Monoclinic TiPtSe3Te from first principles

The starting structure is that of PtSe2 (P-3m1), with 1/4 of the Se replaced by Te and 1/2 of the Pt replaced by Ti in one ordered arrangement.

PBE+D3(BJ): plane-wave DFT, gave the structure
r2SCAN: meta-GGA DFT, at the PBE+D3(BJ) geometry

Computing times, on virtual CPUs of a shared Intel Xeon (Granite Rapids) server
Method | k-points | One run
PBE+D3(BJ) | 10×6×10 | 3.1 min on 2 CPUs
r2SCAN | 10×6×10 | 5 min on 1 CPU
One run is the wall time to compute the 6-atom cell from scratch, at fixed geometry with those k-points, plus any analysis of its bands, orbitals and charges, which differs between methods.

The density of states is a broadened average over interpolated bands, and can be 20% or more from the value at the Fermi level itself.

Formation energy (eV/atom): PBE+D3(BJ) gives −0.644
Volume per atom (Å³): PBE+D3(BJ) gives 22.05
Density of states at E_F (states/eV per atom): PBE+D3(BJ) gives 0.28, r2SCAN gives 0.22

It has no band gap in PBE+D3(BJ).

The crystal is monoclinic (Cm). Its primitive cell in extended XYZ format, in Å:
6
Lattice="0 3.6243 0 -2.9545 0 5.3579 3.7419 -1.8122 5.5711" pbc="T T T"
Ti 2.288 0 7.858
Se 1.195 1.812 6.56
Se 0.16 0 9.466
Se 0.914 1.812 1.746
Te -0.659 0 4.278
Pt -0.059 0 0.201